Crystal record: LiCu2SbS4 (Pc)

This crystal was derived from Cu3SbS4 (Pmn21) by replacing 33.3% of the Cu by Li in an ordered pattern.

Structure relaxed by PBEsol in the program VASP. Also run on that structure: the hybrid HSE06 (VASP) and r2SCAN (VASP). Relaxed separately: the machine-learned potential PET-OMAD-S.

Computing times, on virtual CPUs of a shared Intel Xeon server
Method | k-points | One run
PBEsol (VASP) | 4×5×5 | 2.9 min on 6 CPUs
r2SCAN (VASP) | 4×5×5 | 8.1 min on 8 CPUs
HSE06 (VASP) | 3×3×3 | 18 min on 16 CPUs
PET-OMAD-S | n/a | under 1 s on 1 CPU
One run is the wall time to compute the 16-atom cell from scratch, at fixed geometry with those k-points, plus any analysis of its bands, orbitals and charges, which differs between methods.

Spin-orbit coupling is left out of the properties listed below, though the crystal holds Sb. The formation energy's elemental references include the S8 molecule.

The crystal is monoclinic, Pc (No. 7), with a = 6.293 Å, b = 6.610 Å, c = 9.816 Å, β = 129.6°. Its sites are S 2a (0.351, 0.171, 0.991), 2a (0.891, 0.161, 0.509), 2a (0.125, 0.349, 0.238), 2a (0.624, 0.671, 0.263); Cu 2a (0.002, 0.164, 0.002), 2a (0.253, 0.675, 0.249); Li 2a (0.751, 0.333, 0.249); Sb 2a (0.499, 0.167, 0.499). Li has 4 S at 2.39 to 2.42 Å; Cu has 4 S at 2.25 to 2.28 Å; Sb has 4 S at 2.40 to 2.42 Å.

Property | Method and value
Band gap (eV) | PBEsol gives 0.10, HSE06 gives 1.05, r2SCAN gives 0.32
Formation energy (eV/atom) | PBEsol gives −0.449, PET-OMAD-S gives −0.448
Volume per atom (Å³) | PBEsol gives 19.65, PET-OMAD-S gives 19.61
Bulk modulus (GPa) | PET-OMAD-S gives 54
Harmonic-mean electron mass (m_e) | r2SCAN gives 0.129
Harmonic-mean hole mass (m_e) | r2SCAN gives 0.32

The PBEsol gap is so narrow that the bands may be crossed or inverted.

At 0 K, PET-OMAD-S finds no imaginary vibration in a supercell of 64 atoms. Its PBEsol energy of mixing from Cu3SbS4 and Li3SbS4 in the Pmn21 structure is +4 meV/atom.